Crystal record: ZrTiMgCd (Imm2)

This crystal was modelled from ZrTiCd2 (P4mm; itself made from ZrCd by substitution) by replacing 50% of the Cd by Mg in an ordered pattern.

Method
Structure relaxed by PBEsol in the program VASP. Also run on that structure: r2SCAN (VASP). Relaxed separately: the machine-learned potential MACE-MPA-0.

Computing times, on virtual CPUs of a shared server
Method | k-points | One run
PBEsol (VASP) | 9×9×9 | 4.1 min on 2 CPUs
r2SCAN (VASP) | 9×9×9 | 2.2 min on 8 CPUs
MACE-MPA-0 | n/a | under 1 s on 1 CPU
One run is the wall time to compute the 8-atom cell from scratch, at fixed geometry with those k-points, plus any analysis of its bands, orbitals and charges, which differs between methods.

The density of states is a broadened average over interpolated bands, and can be 20% or more from the value at the Fermi level itself.

Structure
The crystal is orthorhombic (Imm2). Its primitive cell in POSCAR format:
ZrTiMgCd
1.0
-2.8681 2.8681 0
-3.0194 -3.0194 0
2.9437 0.0756 9.1828
Ti Zr Mg Cd
2 2 2 2
Direct
0.4396 0.4396 0.8792
0.9408 0.9408 0.8815
0.0554 0.5554 0.1109
0.5536 0.0536 0.1072
0.1904 0.1904 0.3808
0.3148 0.8148 0.6297
0.6884 0.6884 0.3769
0.817 0.317 0.634

Properties
Formation energy (eV/atom): PBEsol gives −0.078, MACE-MPA-0 gives −0.075
Volume per atom (Å³): PBEsol gives 19.88, MACE-MPA-0 gives 20.74
Bulk modulus (GPa): MACE-MPA-0 gives 58
Density of states within 0.4 eV of E_F (states/eV per atom): PBEsol gives 0.73, r2SCAN gives 0.65

It has no band gap in PBEsol, and the states at the Fermi level are mainly Ti d and Zr d.

Stability
At 0 K, MACE-MPA-0 finds no imaginary vibration in a supercell of 32 atoms. Its PBEsol energy of mixing from ZrTiCd2 and ZrTiMg2 in the P4mm structure is −43 meV/atom.